Si6Sn3GeC2 (P3)

Si6Sn3GeC2 was modelled from SiGe (P-6m2; itself made from Ge by substitution) by replacing 50% of the Ge by Sn in an ordered pattern, then replacing 66.7% of the Ge by C in an ordered pattern.

How was it computed?
We optimised the atoms and lattice with plane-wave PBEsol, keeping the symmetry. We then ran the hybrid PBE0 on the result. For comparison we relaxed it with the machine-learned potential PET-MAD-S 1.6.

Computing times, on virtual CPUs of a shared Intel Xeon (Granite Rapids) server
Method | k-points | One run
PBEsol | 4×4×4 | 45 s on 1 CPU
PBE0 | 2×3×3 | 2.9 min on 1 CPU
PET-MAD-S 1.6 | n/a | under 1 s on 1 CPU
One run is the wall time to compute the 12-atom cell from scratch, at fixed geometry with those k-points, plus any analysis of its bands, orbitals and charges, which differs between methods.

The PBE0 k-mesh misses a band edge, which was reached by a step of 0.24 eV along the PBEsol bands. The formation energy's elemental references include diamond-cubic C. In PBEsol, the valence edge lies off the points of symmetry and was only roughly located, which at times puts the hole mass 10% or more off.

Where are the atoms?
The crystal is trigonal, P3 (No. 143), with a = 6.516 Å, c = 6.244 Å. Its sites are Si 3d (0.0481, 0.3994, 0.183), 3d (0.3863, 0.0518, 0.812); Sn 1b (1/3, 2/3, 0.630), 1c (2/3, 1/3, 0.368), 1a (0, 0, 0.300); C 1c (2/3, 1/3, 0.728), 1b (1/3, 2/3, 0.268); Ge 1a (0, 0, 0.719).

What does the calculation predict?
Property | Method and value
Band gap (eV) | PBEsol gives 0.50, PBE0 gives 1.69
Formation energy (eV/atom) | PBEsol gives 0.189, PET-MAD-S 1.6 gives 0.228
Volume per atom (Å³) | PBEsol gives 19.13, PET-MAD-S 1.6 gives 19.19
Bulk modulus (GPa) | PBEsol gives 96, PET-MAD-S 1.6 gives 93
Harmonic-mean hole mass (m_e) | PBEsol gives 0.34
Shear modulus (GPa) | PBEsol gives 59, PET-MAD-S 1.6 gives 59

In PBEsol the gap is indirect; the valence edge is mainly Si p, C p and Sn p.

What is known of its stability?
At 0 K, PBEsol finds no imaginary vibration at the zone centre. In PBEsol it is unstable against its elements.